Relaxed structures: BaS

Hydrostatic pressure was applied to BaS. The atoms and the lattice relaxed at each pressure.

BaS (Fm-3m), at 0.5 GPa, relaxed in r2SCAN (VASP):
{"group": "Fm-3m", "cell": {"a": 6.399}, "sites": [["Ba", "4a", 0, 0, 0], ["S", "4b", 0, 0, 0.5]]}

BaS (Fm-3m), at 0.5 GPa, relaxed in PBE (Quantum ESPRESSO):
{"group": "Fm-3m", "cell": {"a": 6.414}, "sites": [["Ba", "4a", 0, 0, 0], ["S", "4b", 0, 0, 0.5]]}

BaS (Fm-3m), at 1 GPa, relaxed in r2SCAN (VASP):
{"group": "Fm-3m", "cell": {"a": 6.376}, "sites": [["Ba", "4a", 0, 0, 0], ["S", "4b", 0, 0, 0.5]]}

BaS (Fm-3m), at 1 GPa, relaxed in PBE (Quantum ESPRESSO):
{"group": "Fm-3m", "cell": {"a": 6.391}, "sites": [["Ba", "4a", 0, 0, 0], ["S", "4b", 0, 0, 0.5]]}

BaS (Fm-3m), at 1.5 GPa, relaxed in r2SCAN (VASP):
{"group": "Fm-3m", "cell": {"a": 6.355}, "sites": [["Ba", "4a", 0, 0, 0], ["S", "4b", 0, 0, 0.5]]}

BaS (Fm-3m), at 1.5 GPa, relaxed in PBE (Quantum ESPRESSO):
{"group": "Fm-3m", "cell": {"a": 6.368}, "sites": [["Ba", "4a", 0, 0, 0], ["S", "4b", 0, 0, 0.5]]}
